Crystal record: NiS6F2 (C2/m)

The starting structure is a calculated one from the Alexandria database (agm005672810).

Method
We optimised the atoms and lattice with plane-wave rVV10 in our DFT code, keeping the symmetry. We then ran the hybrid HSE06 (VASP) and r2SCAN+rVV10 (VASP) on the result.

Computing times, on virtual CPUs of a shared AMD EPYC server
Method | k-points | One run
rVV10 (our DFT code) | 4×4×7 | 35 s on 1 CPU
r2SCAN+rVV10 (VASP) | 4×4×7 | not given
TASK (VASP) | 4×4×7 | not given
HSE06 (VASP) | 2×2×4 | not given
PBEsol+DMFT (w2dynamics) | 10×6×6 | not given
One run is the wall time to compute the 9-atom cell from scratch, at fixed geometry with those k-points, plus any analysis of its bands, orbitals and charges, which differs between methods. DMFT's k-points and times are for primitive cells, which can have fewer atoms, and one run covers its bands and all the iterations of its loop.

The formation energy's elemental references include the S8 molecule. Bulk NiS6F2 was computed with parallel spins. At its relaxed geometry under rVV10, the lower of two antiparallel starts ends about 15 meV per magnetic atom lower, so the moment, gap and stability given are not the ground state's. The geometry comes from the rVV10 functional, which tends to make lattice constants too large, by up to about 3%. A review of the runs doubts the band gap from HSE06 (VASP), as the k-points may have missed a band edge, or a crossing of bands.

Properties
Property | rVV10 | HSE06 | r2SCAN+rVV10
Band gap (eV) | 0.34 | 2.34 | 1.09
Formation energy (eV/atom) | −0.555 | n/a | n/a
Spin moment per atom (μB) | 0.22 | 0.22 | 0.22
Volume per atom (Å³) | 17.84 | n/a | n/a
Harmonic-mean electron mass (m_e) | n/a | n/a | 1.105

In rVV10 the valence edge is mainly S p; the conduction edge is mainly Ni d. Local-orbital LDA in the program CP2K has no result, as it failed a test of convergence. Dynamical mean-field theory (PBEsol+DMFT in w2dynamics; U = 8.9 eV and J = 0.93 eV on Ni d; a static U of 12 eV on F p and 3 eV on S p) describes the paramagnet at 600 K. Such results depend on U and J, and a gap is typically 0.6 eV off. The paramagnet is an insulator, whose states are 1% Ni d just below the gap and 1% just above. It has a gap of about 2.0 eV and unscreened d moments of up to 1.9 μB.

Stability
At 0 K, rVV10 finds it unstable against strain.

Structure
The crystal is monoclinic (C2/m). Its primitive cell in extended XYZ format, in Å:
9
Lattice="4.2037 -5.4057 -0.0485 4.2037 5.4057 -0.0485 -0.0702 0 3.5344" pbc="T T T"
F 4.169 -4.161 1.719
F 4.169 4.161 1.719
S 2.327 0 0.455
S 6.011 0 2.982
S 5.136 -1.67 0.389
S 3.202 1.67 3.049
S 3.202 -1.67 3.049
S 5.136 1.67 0.389
Ni 0 0 0